Relaxed structures: ScVAlAs

Shear strain was applied to ScVAlAs between [100] and [010]. The strain is the decrease of the right angle between them, in hundredths of a radian. Indices refer to the conventional cell of the ordered crystal (Pm). Only the atoms relaxed in the strained cells.

ScVAlAs (Pm), +1.12% shear strain between [100] and [010], relaxed in PBEsol (VASP):
8
Lattice="5.1665 0.0289 -0.0006 0.0209 3.723 0 -0.0021 0 6.7797" pbc="T T T"
As 3.361 1.881 0.319
V 0.69 1.866 1.242
Sc 3.248 0.024 2.178
As 0.804 3.721 3.09
Al 4.43 1.885 3.681
V 1.955 1.873 4.553
Sc 4.498 3.742 5.597
Al 1.756 0.016 6.455

ScVAlAs (Pm), +2.25% shear strain between [100] and [010], relaxed in PBEsol (VASP):
8
Lattice="5.1665 0.0581 -0.0006 0.0419 3.723 0 -0.0021 0 6.7797" pbc="T T T"
As 3.372 1.902 0.319
V 0.7 1.872 1.242
Sc 3.247 0.048 2.178
As 0.825 3.718 3.09
Al 4.44 1.909 3.681
V 1.966 1.884 4.553
Sc 4.519 3.76 5.597
Al 1.756 0.032 6.455

ScVAlAs (Pm), +3.38% shear strain between [100] and [010], relaxed in PBEsol (VASP):
8
Lattice="5.1665 0.0873 -0.0006 0.0629 3.723 0 -0.0021 0 6.7797" pbc="T T T"
As 3.383 1.922 0.319
V 0.711 1.877 1.243
Sc 3.247 0.072 2.177
As 0.845 3.716 3.089
Al 4.45 1.933 3.681
V 1.977 1.895 4.554
Sc 4.54 3.779 5.597
Al 1.756 0.048 6.454
